Crystal record: Ba2C2Br (C2/c)

This crystal was derived from Ba2C2I (P-1) by replacing I by Br.

VASP relaxed the cell in r2SCAN, with PBE PAW potentials (C, Br, Ba_sv_GW), a 520 eV cutoff, Gaussian smearing of 0.1 eV. A copy was also relaxed with PBEsol (GPAW) and the machine-learned potential SevenNet-0.

Computing times, on virtual CPUs of a shared Intel Xeon server
Method | k-points | One run
r2SCAN (VASP) | 7×4×7 | not given
r2SCAN (GPAW) | 7×4×7 | 10 min on 8 CPUs
PBEsol (GPAW) | 7×4×7 | 3.3 min on 6 CPUs
HSE06 (VASP) | 8×4×8 | not given
SevenNet-0 | n/a | under 1 s on 1 CPU
One run is the wall time to compute the 10-atom cell from scratch, at fixed geometry with those k-points, plus any analysis of its bands, orbitals and charges, which differs between methods. HSE06 (VASP) takes its exact exchange from every second k-point along each axis.

The formation energy's elemental references include the Br2 molecule and diamond-cubic C. The density of states is a broadened average over interpolated bands, and can be 20% or more from the value at the Fermi level itself.

Formation energy (eV/atom): r2SCAN gives −0.981, PBEsol gives −0.723, SevenNet-0 gives −0.939
Volume per atom (Å³): r2SCAN gives 28.06, PBEsol gives 26.94, SevenNet-0 gives 30.05
Bulk modulus (GPa): SevenNet-0 gives 36
Density of states at E_F (states/eV per atom): r2SCAN gives 0.41, PBEsol gives 0.38

It has no band gap in r2SCAN, and the states at the Fermi level are mainly Ba d and C p. It has none in HSE06 either.

At 0 K, SevenNet-0 finds no imaginary vibration in a supercell of 80 atoms.

The crystal is monoclinic (C2/c). Its primitive cell in extended XYZ format, in Å:
10
Lattice="4.6318 -0.0854 0.095 0.1416 7.7582 0.0702 2.1846 1.5258 7.8638" pbc="T T T"
C 1.703 8.246 3.666
C 5.255 0.953 4.363
C 3.014 4.341 3.66
C 3.943 4.858 4.369
Br 1.466 5.794 0.081
Br 3.308 1.879 0.085
Ba 0.915 3.212 2.278
Ba 6.043 5.987 5.751
Ba 3.144 2.16 5.658
Ba 3.814 7.039 2.371